Relaxed structures: U2Nb

In U2Nb, every Nb atom was replaced by Zr or Hf. Each began in the structure of U2Nb, and the atoms and the lattice relaxed within its symmetry.

U2Nb (P6/mmm), unstable to distortion according to a learned potential, relaxed in LDA+SOC (our DFT code):
{"group": "P6/mmm", "cell": {"a": 4.758, "c": 2.792}, "sites": [["Nb", "1a", 0, 0, 0], ["U", "2d", "1/3", "2/3", 0.5]]}

U2Nb (P6/mmm), unstable to distortion according to a learned potential, relaxed in rMS-RPBEl (VASP):
{"group": "P6/mmm", "cell": {"a": 4.776, "c": 2.804}, "sites": [["Nb", "1a", 0, 0, 0], ["U", "2d", "1/3", "2/3", 0.5]]}

U2Nb (P6/mmm), unstable to distortion according to a learned potential, relaxed in LAK (VASP):
{"group": "P6/mmm", "cell": {"a": 4.904, "c": 2.89}, "sites": [["Nb", "1a", 0, 0, 0], ["U", "2d", "1/3", "2/3", 0.5]]}

U2Nb (P6/mmm), unstable to distortion according to a learned potential, relaxed in HSE03 (our DFT code):
{"group": "P6/mmm", "cell": {"a": 4.788, "c": 2.838}, "sites": [["Nb", "1a", 0, 0, 0], ["U", "2d", "1/3", "2/3", 0.5]]}

U2Zr (P6/mmm), unstable to distortion according to a learned potential, relaxed in LDA+SOC (our DFT code):
{"group": "P6/mmm", "cell": {"a": 4.856, "c": 2.861}, "sites": [["U", "2d", "1/3", "2/3", 0.5], ["Zr", "1a", 0, 0, 0]]}

U2Zr (P6/mmm), unstable to distortion according to a learned potential, relaxed in rMS-RPBEl (VASP):
{"group": "P6/mmm", "cell": {"a": 4.881, "c": 2.89}, "sites": [["U", "2d", "1/3", "2/3", 0.5], ["Zr", "1a", 0, 0, 0]]}

U2Zr (P6/mmm), unstable to distortion according to a learned potential, relaxed in LAK (VASP):
{"group": "P6/mmm", "cell": {"a": 5.016, "c": 2.999}, "sites": [["U", "2d", "1/3", "2/3", 0.5], ["Zr", "1a", 0, 0, 0]]}

U2Zr (P6/mmm), unstable to distortion according to a learned potential, relaxed in HSE03 (our DFT code):
{"group": "P6/mmm", "cell": {"a": 4.905, "c": 2.952}, "sites": [["U", "2d", "1/3", "2/3", 0.5], ["Zr", "1a", 0, 0, 0]]}

U2Hf (P6/mmm), unstable to distortion according to a learned potential, relaxed in LDA+SOC (our DFT code):
{"group": "P6/mmm", "cell": {"a": 4.833, "c": 2.851}, "sites": [["Hf", "1a", 0, 0, 0], ["U", "2d", "1/3", "2/3", 0.5]]}

U2Hf (P6/mmm), unstable to distortion according to a learned potential, relaxed in rMS-RPBEl (VASP):
{"group": "P6/mmm", "cell": {"a": 4.857, "c": 2.871}, "sites": [["Hf", "1a", 0, 0, 0], ["U", "2d", "1/3", "2/3", 0.5]]}

U2Hf (P6/mmm), unstable to distortion according to a learned potential, relaxed in LAK (VASP):
{"group": "P6/mmm", "cell": {"a": 4.992, "c": 2.97}, "sites": [["Hf", "1a", 0, 0, 0], ["U", "2d", "1/3", "2/3", 0.5]]}

U2Hf (P6/mmm), unstable to distortion according to a learned potential, relaxed in HSE03 (our DFT code):
{"group": "P6/mmm", "cell": {"a": 4.908, "c": 2.936}, "sites": [["Hf", "1a", 0, 0, 0], ["U", "2d", "1/3", "2/3", 0.5]]}

U2Hf (P6/mmm), unstable to distortion according to a learned potential, relaxed in HSE06 (our DFT code):
{"group": "P6/mmm", "cell": {"a": 4.906, "c": 2.932}, "sites": [["Hf", "1a", 0, 0, 0], ["U", "2d", "1/3", "2/3", 0.5]]}
